Relaxed structures: Zn2Ga2N2SO

In Zn2Ga2N2SO, every Ga atom was replaced by Al or In. Each began in the structure of Zn2Ga2N2SO, and the atoms and the lattice relaxed within its symmetry.

Zn2Ga2N2SO (Pm), relaxed in MS1 (VASP):
{"group": "Pm", "cell": {"a": 5.553, "b": 3.289, "c": 5.915, "beta": 91.39}, "sites": [["Ga", "1b", 0.0027, 0.5, 0.2993], ["Ga", "1b", 0.4388, 0.5, 0.6735], ["N", "1a", 0.3704, 0, 0.8302], ["N", "1a", 0.8841, 0, 0.1757], ["O", "1b", 0.3533, 0.5, 0.3449], ["S", "1b", 0.8525, 0.5, 0.6539], ["Zn", "1a", 0.0193, 0, 0.874], ["Zn", "1a", 0.5222, 0, 0.1484]]}

Zn2Al2N2SO (Pm), relaxed in r2SCAN (VASP):
{"group": "Pm", "cell": {"a": 5.479, "b": 3.237, "c": 5.821, "beta": 92.19}, "sites": [["Al", "1b", 0.0075, 0.5, 0.3028], ["Al", "1b", 0.4324, 0.5, 0.6668], ["N", "1a", 0.3749, 0, 0.8212], ["N", "1a", 0.8923, 0, 0.1848], ["O", "1b", 0.3381, 0.5, 0.3589], ["S", "1b", 0.8453, 0.5, 0.6512], ["Zn", "1a", 0.0224, 0, 0.8762], ["Zn", "1a", 0.5302, 0, 0.1381]]}

Zn2Al2N2SO (Pm), relaxed in MS1 (VASP):
{"group": "Pm", "cell": {"a": 5.495, "b": 3.25, "c": 5.837, "beta": 92.27}, "sites": [["Al", "1b", 0.0075, 0.5, 0.3023], ["Al", "1b", 0.4311, 0.5, 0.6677], ["N", "1a", 0.3745, 0, 0.822], ["N", "1a", 0.8936, 0, 0.1838], ["O", "1b", 0.3358, 0.5, 0.3616], ["S", "1b", 0.8439, 0.5, 0.6502], ["Zn", "1a", 0.0225, 0, 0.8753], ["Zn", "1a", 0.5343, 0, 0.1371]]}

Zn2In2N2SO (Pm), relaxed in r2SCAN (VASP):
{"group": "Pm", "cell": {"a": 5.721, "b": 3.573, "c": 6.158, "beta": 90.49}, "sites": [["In", "1b", 0.0006, 0.5, 0.2884], ["In", "1b", 0.5609, 0.5, 0.6761], ["N", "1a", 0.1389, 0, 0.1632], ["N", "1a", 0.6404, 0, 0.8522], ["O", "1b", 0.6234, 0.5, 0.3249], ["S", "1b", 0.122, 0.5, 0.675], ["Zn", "1a", 0.4853, 0, 0.1433], ["Zn", "1a", 0.9853, 0, 0.8771]]}

Zn2In2N2SO (Pm), relaxed in MS1 (VASP):
{"group": "Pm", "cell": {"a": 5.747, "b": 3.587, "c": 6.183, "beta": 90.47}, "sites": [["In", "1b", 0.0028, 0.5, 0.2901], ["In", "1b", 0.5593, 0.5, 0.6737], ["N", "1a", 0.1411, 0, 0.1622], ["N", "1a", 0.6393, 0, 0.8504], ["O", "1b", 0.6252, 0.5, 0.3237], ["S", "1b", 0.121, 0.5, 0.6765], ["Zn", "1a", 0.4879, 0, 0.1418], ["Zn", "1a", 0.9803, 0, 0.8815]]}

Zn2Al2N2SO (Pm), held on the lattice of Zn2Ga2N2SO, relaxed in PBEsol (VASP):
{"group": "Pm", "cell": {"a": 5.522, "b": 3.276, "c": 5.885, "beta": 91.47}, "sites": [["Al", "1b", 0.0072, 0.5, 0.3038], ["Al", "1b", 0.4303, 0.5, 0.6656], ["N", "1a", 0.3742, 0, 0.822], ["N", "1a", 0.8913, 0, 0.1855], ["O", "1b", 0.3366, 0.5, 0.3606], ["S", "1b", 0.8466, 0.5, 0.6551], ["Zn", "1a", 0.0226, 0, 0.8773], ["Zn", "1a", 0.5344, 0, 0.13]]}

Zn2Al2N2SO (Pm), held on the lattice of Zn2Ga2N2SO, relaxed in r2SCAN (VASP):
{"group": "Pm", "cell": {"a": 5.536, "b": 3.285, "c": 5.903, "beta": 91.51}, "sites": [["Al", "1b", 0.0072, 0.5, 0.3056], ["Al", "1b", 0.4309, 0.5, 0.6651], ["N", "1a", 0.3743, 0, 0.8199], ["N", "1a", 0.8938, 0, 0.1862], ["O", "1b", 0.3332, 0.5, 0.3644], ["S", "1b", 0.845, 0.5, 0.6545], ["Zn", "1a", 0.0226, 0, 0.8768], ["Zn", "1a", 0.5362, 0, 0.1277]]}

Zn2Al2N2SO (Pm), held on the lattice of Zn2Ga2N2SO, relaxed in MS1 (VASP):
{"group": "Pm", "cell": {"a": 5.551, "b": 3.289, "c": 5.918, "beta": 91.54}, "sites": [["Al", "1b", 0.006, 0.5, 0.306], ["Al", "1b", 0.4301, 0.5, 0.6654], ["N", "1a", 0.3745, 0, 0.8205], ["N", "1a", 0.8938, 0, 0.185], ["O", "1b", 0.3297, 0.5, 0.3677], ["S", "1b", 0.8434, 0.5, 0.6541], ["Zn", "1a", 0.0257, 0, 0.8763], ["Zn", "1a", 0.5399, 0, 0.125]]}
